HfNb2TaC4 (Pmm2)

This crystal was modelled from TiNb2TaC4 (Pmm2; itself made from NbC by substitution) by replacing Ti by Hf.

Method
Structure relaxed by PBEsol in our DFT code. Relaxed separately: the hybrid HSE06 (our DFT code) and the machine-learned potential PET-OMat-S.

Computing times, on virtual CPUs of a shared AMD EPYC server
Method | k-points | One run
PBEsol (our DFT code) | 12×9×6 | 76 s on 1 CPU
r2SCAN (our DFT code) | 12×9×6 | 2 min on 1 CPU
OFR2 (VASP) | 12×9×6 | not given
HSE06 (our DFT code) | 10×7×5 | 73 s on 4 CPUs
PET-OMat-S | n/a | under 1 s on 1 CPU
PBEsol+DMFT (w2dynamics) | 12×8×6 | not given
One run is the wall time to compute the 8-atom cell from scratch, at fixed geometry with those k-points, plus any analysis of its bands, orbitals and charges, which differs between methods. DMFT's k-points and times are for primitive cells, which can have fewer atoms, and one run covers its bands and all the iterations of its loop.

The formation energy's elemental references include diamond-cubic C. The resistivity is only the part that phonons cause in a perfect, ordered crystal, by the Boltzmann equation with harmonic phonons and no thermal expansion. In tests, half of 74 compounds measured 1.1 to 2 times r2SCAN's value, or 1.2 to 2.1 times PBEsol's, in part from their defects. A quarter measured more, carbides often several times as much, and a few about a third less than was computed. Spin-orbit coupling is left out, and can matter with Hf or Ta: in tests with Ta, W, Re, Ir and Pt, leaving it out put the resistivity 4 to 36% low. The mean over directions is the inverse of the mean conductivity, and is near a polycrystal's value. HSE06 tends to make a metal's bands too wide and its moments too large, so a GGA is often nearer to measurement.

Structure
Orthorhombic, Pmm2 (No. 25), with a = 3.170 Å, b = 4.476 Å, c = 6.348 Å
C 1b (0, 1/2, 0.503), 1b (0, 1/2, 0.997), 1c (1/2, 0, 0.246), 1c (1/2, 0, 0.753)
Hf 1d (1/2, 1/2, 0.251)
Nb 1a (0, 0, 0.504), 1d (1/2, 1/2, 0.748)
Ta 1a (0, 0, 0.997)

Properties
Property | PBEsol | HSE06 | PET-OMat-S
Formation energy (eV/atom) | −0.753 | −0.805 | −0.690
Volume per atom (Å³) | 11.26 | 11.36 | 11.63
Resistivity from phonons at 300 K (mean over directions), in μΩ cm | 25.4 | n/a | n/a
Bulk modulus (GPa) | 308 | n/a | 276

It has no band gap in PBEsol. It has none in HSE06 either. Dynamical mean-field theory (PBEsol+DMFT in w2dynamics; U = 3 eV and J = 0.48 eV on Nb d) describes the paramagnet at 600 K. Such results depend on U and J. The paramagnet is a Fermi liquid. It has a mass enhancement of 1.0 and no large unscreened d moment.

Stability
At 0 K, PBEsol finds no imaginary vibration in a supercell of 192 atoms.